Relaxed structures: ScTiPt

In ScTiPt, a fraction x of the Sc atoms was replaced by Y. Every composition used one cell of 9 atoms with 3 of these sites, and the atoms and the lattice relaxed.

ScTiPt (P-62m), relaxed in rVV10+SOC (our DFT code):
{"group": "P-62m", "cell": {"a": 6.654, "c": 4.446}, "sites": [["Pt", "1a", 0, 0, 0], ["Pt", "2d", "1/3", "2/3", 0.5], ["Sc", "3f", 0, 0.5784, 0], ["Ti", "3g", 0, 0.2478, 0.5]]}

ScTiPt (P-62m), relaxed in r2SCAN+D3(BJ) (our DFT code):
{"group": "P-62m", "cell": {"a": 6.557, "c": 4.403}, "sites": [["Pt", "1a", 0, 0, 0], ["Pt", "2d", "1/3", "2/3", 0.5], ["Sc", "3f", 0, 0.5779, 0], ["Ti", "3g", 0, 0.2493, 0.5]]}

YSc2Ti3Pt3 (Amm2), relaxed in PBEsol (VASP):
{"group": "Amm2", "cell": {"a": 4.45, "b": 11.555, "c": 6.55}, "sites": [["Pt", "2a", 0, 0, 0.9846], ["Pt", "4e", 0.5, 0.1709, 0.5014], ["Sc", "4d", 0, 0.2099, 0.7932], ["Ti", "2b", 0.5, 0, 0.7549], ["Ti", "4e", 0.5, 0.1243, 0.1235], ["Y", "2a", 0, 0, 0.4243]]}

YSc2Ti3Pt3 (Amm2), relaxed in rVV10+SOC (our DFT code):
{"group": "Amm2", "cell": {"a": 4.517, "b": 11.738, "c": 6.666}, "sites": [["Pt", "2a", 0, 0, 0.9839], ["Pt", "4e", 0.5, 0.1708, 0.5017], ["Sc", "4d", 0, 0.2098, 0.7934], ["Ti", "2b", 0.5, 0, 0.7552], ["Ti", "4e", 0.5, 0.1243, 0.1235], ["Y", "2a", 0, 0, 0.4236]]}

YSc2Ti3Pt3 (Amm2), relaxed in r2SCAN+D3(BJ) (our DFT code):
{"group": "Amm2", "cell": {"a": 4.469, "b": 11.586, "c": 6.572}, "sites": [["Pt", "2a", 0, 0, 0.9843], ["Pt", "4e", 0.5, 0.1708, 0.5016], ["Sc", "4d", 0, 0.2096, 0.793], ["Ti", "2b", 0.5, 0, 0.7532], ["Ti", "4e", 0.5, 0.1253, 0.1246], ["Y", "2a", 0, 0, 0.4243]]}

Y2ScTi3Pt3 (Amm2), relaxed in PBEsol (VASP):
{"group": "Amm2", "cell": {"a": 4.511, "b": 11.375, "c": 6.787}, "sites": [["Pt", "2a", 0, 0, 0.9763], ["Pt", "4e", 0.5, 0.1615, 0.5041], ["Sc", "2a", 0, 0, 0.5846], ["Ti", "2b", 0.5, 0, 0.2496], ["Ti", "4e", 0.5, 0.1229, 0.8779], ["Y", "4d", 0, 0.209, 0.2127]]}

Y2ScTi3Pt3 (Amm2), relaxed in rVV10+SOC (our DFT code):
{"group": "Amm2", "cell": {"a": 4.582, "b": 11.566, "c": 6.909}, "sites": [["Pt", "2a", 0, 0, 0.9738], ["Pt", "4e", 0.5, 0.1618, 0.5047], ["Sc", "2a", 0, 0, 0.5842], ["Ti", "2b", 0.5, 0, 0.2509], ["Ti", "4e", 0.5, 0.1228, 0.8782], ["Y", "4d", 0, 0.2085, 0.2127]]}

YTiPt (P-62m), relaxed in PBEsol (VASP):
{"group": "P-62m", "cell": {"a": 6.737, "c": 4.572}, "sites": [["Pt", "1a", 0, 0, 0], ["Pt", "2d", "1/3", "2/3", 0.5], ["Ti", "3g", 0, 0.2446, 0.5], ["Y", "3f", 0, 0.5811, 0]]}

YTiPt (P-62m), relaxed in rVV10+SOC (our DFT code):
{"group": "P-62m", "cell": {"a": 6.858, "c": 4.643}, "sites": [["Pt", "1a", 0, 0, 0], ["Pt", "2d", "1/3", "2/3", 0.5], ["Ti", "3g", 0, 0.2445, 0.5], ["Y", "3f", 0, 0.581, 0]]}

YTiPt (P-62m), relaxed in r2SCAN+D3(BJ) (our DFT code):
{"group": "P-62m", "cell": {"a": 6.768, "c": 4.597}, "sites": [["Pt", "1a", 0, 0, 0], ["Pt", "2d", "1/3", "2/3", 0.5], ["Ti", "3g", 0, 0.2474, 0.5], ["Y", "3f", 0, 0.5815, 0]]}
